Tetragonal Y2PdN2 from first principles

Y2PdN2 was modelled from Y2PtN2 (I4/mmm) by replacing Pt by Pd.

How was it computed?
Our DFT code relaxed the cell in PBEsol, with our DFT code's soft PAW datasets, plane waves to 420 eV, Gaussian smearing of 0.1 eV. A copy was also relaxed with the machine-learned potential MACE-MPA-0 and r2SCAN (our DFT code).

Computing times, on virtual CPUs of a shared AMD EPYC server
Method | k-points | One run
PBEsol (our DFT code) | 11×11×11 | 26 s on 1 CPU
r2SCAN (our DFT code) | 11×11×11 | 39 s on 1 CPU
OFR2 (VASP) | 11×11×11 | not given
HSE06 (our DFT code) | 9×9×9 | 35 s on 6 CPUs
HISS+SOC (our DFT code) | 9×9×9 | 1.9 min on 16 CPUs
MACE-MPA-0 | n/a | under 1 s on 1 CPU
One run is the wall time to compute the 5-atom cell from scratch, at fixed geometry with those k-points, plus any analysis of its bands, orbitals and charges, which differs between methods.

The density of states is a broadened average over interpolated bands, and can be 20% or more from the value at the Fermi level itself.

Where are the atoms?
The crystal is tetragonal (I4/mmm). Its primitive cell in extended XYZ format, in Å:
5
Lattice="-3.4105 0 0 0 3.4105 0 1.7053 -1.7053 -6.3193" pbc="T T T"
N -1.705 1.705 -4.242
N 0 0 -2.078
Y -1.705 1.705 -1.963
Y 0 0 -4.356
Pd 0 0 0

What does the calculation predict?
Property | PBEsol | MACE-MPA-0 | r2SCAN
Formation energy (eV/atom) | −1.490 | −1.319 | −1.576
Volume per atom (Å³) | 14.70 | 15.22 | 15.09
Bulk modulus (GPa) | 156 | 128 | n/a
Density of states at E_F (states/eV per atom) | 0.07 | n/a | 0.02
Shear modulus (GPa) | 89 | 69 | n/a
Debye temperature from elasticity (K) | 479 | 427 | n/a
Highest phonon at Γ (cm⁻¹) | 601 | 454 | n/a

It has no band gap in PBEsol, and the states at the Fermi level are mainly N p, Y d and Pd d.

What is known of its stability?
At 0 K, PBEsol finds no imaginary vibration in a supercell of 320 atoms.